Orthorhombic Sc4AlGaN6 from first principles

This crystal was modelled from Sc2InN3 (I4/mmm; itself made from ScN by substitution) by replacing In by Ga, then replacing 50% of the Ga by Al in an ordered pattern.

PBEsol: plane-wave DFT (VASP), gave the structure
HSE06: hybrid DFT (VASP), at the PBEsol geometry
PET-OMat-S: machine-learned potential, relaxed for itself
revTPSS: meta-GGA DFT (VASP), relaxed for itself

Computing times, on virtual CPUs of a shared server
Method | k-points | Work | Runs | Total CPU time
PBEsol (VASP) | 6×6×6 | 3 cells of 12 atoms, relaxed, some with phonons | 39 | 2.6 h
revTPSS (VASP) | 6×6×6 | 3 cells of 12 atoms, relaxed | 22 | 2.1 h
HSE06 (VASP) | 3×3×3 | 3 cells of 12 atoms, fixed geometry | 3 | 70 min
PET-OMat-S | n/a | 3 cells of 12 atoms, relaxed, some with phonons and elastic constants | 41 | under 20 s
This crystal was computed as one of a series. A total includes any relaxation, mostly from another method's geometry, and further runs for band edges, spin states, other properties or references, whose cells and meshes can differ.

data_Sc4AlGaN6
_symmetry_space_group_name_H-M 'Cmmm'
_symmetry_Int_Tables_number 65
_cell_length_a 4.401
_cell_length_b 13.073
_cell_length_c 4.4
_cell_angle_alpha 90
_cell_angle_beta 90
_cell_angle_gamma 90
loop_
_atom_site_label
_atom_site_fract_x
_atom_site_fract_y
_atom_site_fract_z
N1 0 0.3349 0
N2 0 0.1583 0.5
N3 0 0 0
N4 0 0.5 0.5
Sc1 0 0.1631 0
Sc2 0 0.3371 0.5
Al1 0 0 0.5
Ga1 0 0.5 0

Sc has 6 N at 2.13 to 2.34 Å; Al has 6 N at 2.07 to 2.20 Å; Ga has 6 N at 2.16 to 2.20 Å.

Property | Method and value
Band gap (eV) | PBEsol gives 0.24, HSE06 gives 1.39, revTPSS gives 0.36
Formation energy (eV/atom) | PBEsol gives −1.571, PET-OMat-S gives −1.451, revTPSS gives −1.487
Volume per atom (Å³) | PBEsol gives 10.55, PET-OMat-S gives 10.87, revTPSS gives 10.79
Bulk modulus (GPa) | PET-OMat-S gives 194
Harmonic-mean electron mass (m_e) | revTPSS gives 0.227
Harmonic-mean hole mass (m_e) | revTPSS gives 0.34

At 0 K, PBEsol finds no imaginary vibration at the zone centre, though PET-OMat-S finds it unstable, with imaginary vibration at the zone centre (down to 85i cm⁻¹).